In3Al2NSb4 (R3m)

This crystal was modelled from In3Al2NAs4 (R3m; itself made from InAs by substitution) by replacing As by Sb.

PBEsol: plane-wave DFT (VASP), gave the structure
PET-OMat-S: machine-learned potential, relaxed for itself

Computing times, on virtual CPUs of a shared server
Method | k-points | One run
PBEsol (VASP) | 8×8×8 | 3.6 min on 4 CPUs
PET-OMat-S | n/a | under 1 s on 1 CPU
One run is the wall time to compute the 10-atom cell from scratch, at fixed geometry with those k-points, plus any analysis of its bands, orbitals and charges, which differs between methods.

A machine-learned potential finds that this structure, once disturbed, distorts and gains at least 53 meV per atom. The density of states is a broadened average over interpolated bands, and can be 20% or more from the value at the Fermi level itself.

The crystal is trigonal (R3m). Its primitive cell in JSON:
{"lattice_angstrom": [[2.1484, 3.7211, 0.0], [4.2968, 0.0, 0.0], [-2.1484, -1.2404, -17.8084]], "species": ["N", "Al", "Al", "Sb", "Sb", "Sb", "Sb", "In", "In", "In"], "fractional": [[0.4014, 0.4014, 0.2041], [0.1469, 0.1469, 0.4408], [0.5477, 0.5477, 0.6432], [0.0049, 0.0049, 0.0146], [0.7966, 0.7966, 0.3899], [0.1972, 0.1972, 0.5915], [0.5976, 0.5976, 0.7928], [0.3615, 0.3615, 0.0846], [0.7432, 0.7432, 0.2297], [0.953, 0.953, 0.8589]]}

At 0 K, PET-OMat-S finds it unstable, with imaginary vibration in a supercell of 40 atoms (down to 56i cm⁻¹). In PBEsol it is unstable against its elements.

Property | Method and value
Formation energy (eV/atom) | PBEsol gives 0.114, PET-OMat-S gives 0.091
Volume per atom (Å³) | PBEsol gives 28.47, PET-OMat-S gives 29.73
Bulk modulus (GPa) | PET-OMat-S gives 44
Density of states at E_F (states/eV per atom) | PBEsol gives 0.11

It has no band gap in PBEsol.